Relaxed structures: HfGe2TiO8

A uniaxial stress strained HfGe2TiO8 along [010]. Positive strain is tensile. Indices refer to the conventional cell of the ordered crystal (Pmm2). The atoms and the rest of the lattice relaxed, so that the only stress is the imposed one.

HfGe2TiO8 (Pmm2), +1% uniaxial strain along [010], relaxed in PBE+D3(BJ) (VASP):
{"group": "Pmm2", "cell": {"a": 3.059, "b": 3.717, "c": 11.867}, "sites": [["Ge", "1a", 0, 0, 0.0254], ["Ge", "1d", 0.5, 0.5, 0.733], ["Hf", "1a", 0, 0, 0.5285], ["O", "1b", 0, 0.5, 0.079], ["O", "1b", 0, 0.5, 0.3001], ["O", "1b", 0, 0.5, 0.5952], ["O", "1b", 0, 0.5, 0.8142], ["O", "1c", 0.5, 0, 0.1611], ["O", "1c", 0.5, 0, 0.4297], ["O", "1c", 0.5, 0, 0.6757], ["O", "1c", 0.5, 0, 0.9426], ["Ti", "1d", 0.5, 0.5, 0.2158]]}

HfGe2TiO8 (Pmm2), +2% uniaxial strain along [010], relaxed in PBE+D3(BJ) (VASP):
{"group": "Pmm2", "cell": {"a": 3.05, "b": 3.754, "c": 11.85}, "sites": [["Ge", "1a", 0, 0, 0.0264], ["Ge", "1d", 0.5, 0.5, 0.732], ["Hf", "1a", 0, 0, 0.5293], ["O", "1b", 0, 0.5, 0.079], ["O", "1b", 0, 0.5, 0.3], ["O", "1b", 0, 0.5, 0.5948], ["O", "1b", 0, 0.5, 0.8138], ["O", "1c", 0.5, 0, 0.1612], ["O", "1c", 0.5, 0, 0.4299], ["O", "1c", 0.5, 0, 0.6756], ["O", "1c", 0.5, 0, 0.943], ["Ti", "1d", 0.5, 0.5, 0.215]]}

HfGe2TiO8 (Pmm2), +3% uniaxial strain along [010], relaxed in PBE+D3(BJ) (VASP):
{"group": "Pmm2", "cell": {"a": 3.041, "b": 3.791, "c": 11.832}, "sites": [["Ge", "1a", 0, 0, 0.0275], ["Ge", "1d", 0.5, 0.5, 0.731], ["Hf", "1a", 0, 0, 0.5301], ["O", "1b", 0, 0.5, 0.0791], ["O", "1b", 0, 0.5, 0.2999], ["O", "1b", 0, 0.5, 0.5943], ["O", "1b", 0, 0.5, 0.8134], ["O", "1c", 0.5, 0, 0.1614], ["O", "1c", 0.5, 0, 0.4301], ["O", "1c", 0.5, 0, 0.6755], ["O", "1c", 0.5, 0, 0.9433], ["Ti", "1d", 0.5, 0.5, 0.2143]]}

HfGe2TiO8 (Pmm2), +3% uniaxial strain along [010], other dimensions held, relaxed in PBE+D3(BJ) (VASP):
{"group": "Pmm2", "cell": {"a": 3.069, "b": 3.791, "c": 11.877}, "sites": [["Ge", "1a", 0, 0, 0.0273], ["Ge", "1d", 0.5, 0.5, 0.731], ["Hf", "1a", 0, 0, 0.5304], ["O", "1b", 0, 0.5, 0.079], ["O", "1b", 0, 0.5, 0.2983], ["O", "1b", 0, 0.5, 0.5944], ["O", "1b", 0, 0.5, 0.8125], ["O", "1c", 0.5, 0, 0.1615], ["O", "1c", 0.5, 0, 0.4319], ["O", "1c", 0.5, 0, 0.6755], ["O", "1c", 0.5, 0, 0.9442], ["Ti", "1d", 0.5, 0.5, 0.2141]]}
